Relaxed structures: Cu2Ga2Se3S

In Cu2Ga2Se3S at 4 GPa, every Ga atom was replaced by In or Tl. Each began in the structure of Cu2Ga2Se3S, and the atoms and the lattice relaxed at 4 GPa within its symmetry.

Cu2Ga2Se3S (C2), at 4 GPa, relaxed in r2SCAN (our DFT code):
{"group": "C2", "cell": {"a": 12.039, "b": 5.453, "c": 5.435, "beta": 116.47}, "sites": [["Cu", "4c", 0.1177, 0.8857, 0.8511], ["Ga", "4c", 0.1233, 0.3667, 0.3785], ["S", "2b", 0, 0.1266, 0.5], ["Se", "2a", 0, 0.6275, 0], ["Se", "4c", 0.2496, 0.1205, 0.2414]]}

Cu2Ga2Se3S (C2), at 4 GPa, relaxed in PBEsol (our DFT code):
{"group": "C2", "cell": {"a": 12.0, "b": 5.416, "c": 5.401, "beta": 116.38}, "sites": [["Cu", "4c", 0.1177, 0.8857, 0.8506], ["Ga", "4c", 0.1234, 0.3666, 0.3784], ["S", "2b", 0, 0.1232, 0.5], ["Se", "2a", 0, 0.6317, 0], ["Se", "4c", 0.2496, 0.1202, 0.2373]]}

Cu2Ga2Se3S (C2), at 4 GPa, relaxed in B1WC (VASP):
{"group": "C2", "cell": {"a": 11.945, "b": 5.42, "c": 5.398, "beta": 116.46}, "sites": [["Cu", "4c", 0.1178, 0.8855, 0.8515], ["Ga", "4c", 0.1234, 0.3668, 0.3785], ["S", "2b", 0, 0.1279, 0.5], ["Se", "2a", 0, 0.627, 0], ["Se", "4c", 0.2496, 0.1203, 0.2417]]}

Cu2Ga2Se3S (C2), at 4 GPa, relaxed in HSE06 (VASP):
{"group": "C2", "cell": {"a": 12.057, "b": 5.492, "c": 5.467, "beta": 116.57}, "sites": [["Cu", "4c", 0.1179, 0.8854, 0.8525], ["Ga", "4c", 0.1233, 0.367, 0.3786], ["S", "2b", 0, 0.1311, 0.5], ["Se", "2a", 0, 0.623, 0], ["Se", "4c", 0.2496, 0.1206, 0.2456]]}

Cu2In2Se3S (C2), at 4 GPa, relaxed in r2SCAN (our DFT code) (doubtful: two programs disagree under PBEsol):
{"group": "C2", "cell": {"a": 12.643, "b": 5.622, "c": 5.63, "beta": 116.32}, "sites": [["Cu", "4c", 0.1179, 0.1349, 0.3503], ["In", "4c", 0.1239, 0.6167, 0.8769], ["S", "2a", 0, 0.35, 0], ["Se", "2b", 0, 0.9058, 0.5], ["Se", "4c", 0.2499, 0.8705, 0.2854]]}

Cu2In2Se3S (C2), at 4 GPa, relaxed in PBEsol (our DFT code) (doubtful: two programs disagree under PBEsol):
{"group": "C2", "cell": {"a": 12.562, "b": 5.582, "c": 5.595, "beta": 116.28}, "sites": [["Cu", "4c", 0.118, 0.135, 0.3503], ["In", "4c", 0.1239, 0.6166, 0.8765], ["S", "2a", 0, 0.3467, 0], ["Se", "2b", 0, 0.9099, 0.5], ["Se", "4c", 0.2498, 0.8701, 0.2892]]}

Cu2In2Se3S (C2), at 4 GPa, relaxed in HSE06 (VASP):
{"group": "C2", "cell": {"a": 12.686, "b": 5.646, "c": 5.644, "beta": 116.25}, "sites": [["Cu", "4c", 0.118, 0.8843, 0.8513], ["In", "4c", 0.124, 0.367, 0.3773], ["S", "2b", 0, 0.1064, 0.5], ["Se", "2a", 0, 0.6496, 0], ["Se", "4c", 0.25, 0.1206, 0.2198]]}

Cu2Tl2Se3S (C2), at 4 GPa, relaxed in r2SCAN (our DFT code):
{"group": "C2", "cell": {"a": 12.798, "b": 5.711, "c": 5.706, "beta": 116.48}, "sites": [["Cu", "4c", 0.1182, 0.866, 0.8848], ["S", "2a", 0, 0.6656, 0], ["Se", "2b", 0, 0.0788, 0.5], ["Se", "4c", 0.2496, 0.1288, 0.1988], ["Tl", "4c", 0.1243, 0.383, 0.3724]]}

Cu2Tl2Se3S (C2), at 4 GPa, relaxed in PBEsol (our DFT code):
{"group": "C2", "cell": {"a": 12.714, "b": 5.666, "c": 5.663, "beta": 116.36}, "sites": [["Cu", "4c", 0.118, 0.8842, 0.8507], ["S", "2b", 0, 0.0833, 0.5], ["Se", "2a", 0, 0.6737, 0], ["Se", "4c", 0.2494, 0.6203, 0.8031], ["Tl", "4c", 0.1245, 0.367, 0.3757]]}

Cu2Tl2Se3S (C2), at 4 GPa, relaxed in B1WC (VASP):
{"group": "C2", "cell": {"a": 12.712, "b": 5.626, "c": 5.65, "beta": 116.32}, "sites": [["Cu", "4c", 0.118, 0.1344, 0.3513], ["S", "2a", 0, 0.34, 0], ["Se", "2b", 0, 0.9168, 0.5], ["Se", "4c", 0.2495, 0.8703, 0.2966], ["Tl", "4c", 0.1246, 0.6169, 0.8761]]}

Cu2Tl2Se3S (C2), at 4 GPa, relaxed in HSE06 (VASP):
{"group": "C2", "cell": {"a": 12.831, "b": 5.702, "c": 5.696, "beta": 116.34}, "sites": [["Cu", "4c", 0.1178, 0.8848, 0.852], ["S", "2b", 0, 0.0951, 0.5], ["Se", "2a", 0, 0.6606, 0], ["Se", "4c", 0.2495, 0.6206, 0.7917], ["Tl", "4c", 0.1248, 0.3667, 0.3767]]}

Cu2Tl2Se3S (C2), at 4 GPa, relaxed in LDA (CP2K):
{"group": "C2", "cell": {"a": 12.646, "b": 5.642, "c": 5.64, "beta": 116.47}, "sites": [["Cu", "4c", 0.1183, 0.8661, 0.8843], ["S", "2a", 0, 0.668, 0], ["Se", "2b", 0, 0.0766, 0.5], ["Se", "4c", 0.2495, 0.1286, 0.1965], ["Tl", "4c", 0.1242, 0.383, 0.3721]]}
